Crystal record: Hf3ZrGe4Si4 (C222)

Hf3ZrGe4Si4 was modelled from TiGeSi (F222; itself made from TiSi2 by substitution) by replacing Ti by Zr, then replacing 75% of the Zr by Hf in an ordered pattern.

How was it computed?
Structure relaxed by PBEsol in the program VASP. Relaxed separately: the machine-learned potential PET-OMat-S.

Computing times, on virtual CPUs of a shared server
Method | k-points | One run
PBEsol (VASP) | 6×5×5 | 3.3 min on 2 CPUs
PET-OMat-S | n/a | under 1 s on 1 CPU
One run is the wall time to compute the 12-atom cell from scratch, at fixed geometry with those k-points, plus any analysis of its bands, orbitals and charges, which differs between methods.

The density of states is a broadened average over interpolated bands, and can be 20% or more from the value at the Fermi level itself.

Where are the atoms?
The crystal is orthorhombic (C222). Its primitive cell in extended XYZ format, in Å:
12
Lattice="5.0911 0 0 0 4.3447 -4.4928 0 4.3447 4.4928" pbc="T T T"
Si 2.542 2.971 -0.007
Si 0.003 7.316 0.007
Si 2.542 5.718 0.007
Si 0.003 1.374 -0.007
Hf 2.545 0 0
Hf 0 4.345 0
Hf 1.273 2.172 -2.246
Zr 3.818 2.172 2.246
Ge 1.273 5.128 -2.246
Ge 3.818 5.137 2.246
Ge 1.273 3.561 2.246
Ge 3.818 3.552 -2.246

What does the calculation predict?
Formation energy (eV/atom): PBEsol gives −0.587, PET-OMat-S gives −0.470
Volume per atom (Å³): PBEsol gives 16.56, PET-OMat-S gives 17.20
Bulk modulus (GPa): PET-OMat-S gives 122
Density of states within 0.4 eV of E_F (states/eV per atom): PBEsol gives 0.32

It has no band gap in PBEsol.

What is known of its stability?
At 0 K, PET-OMat-S finds no imaginary vibration in a supercell of 24 atoms.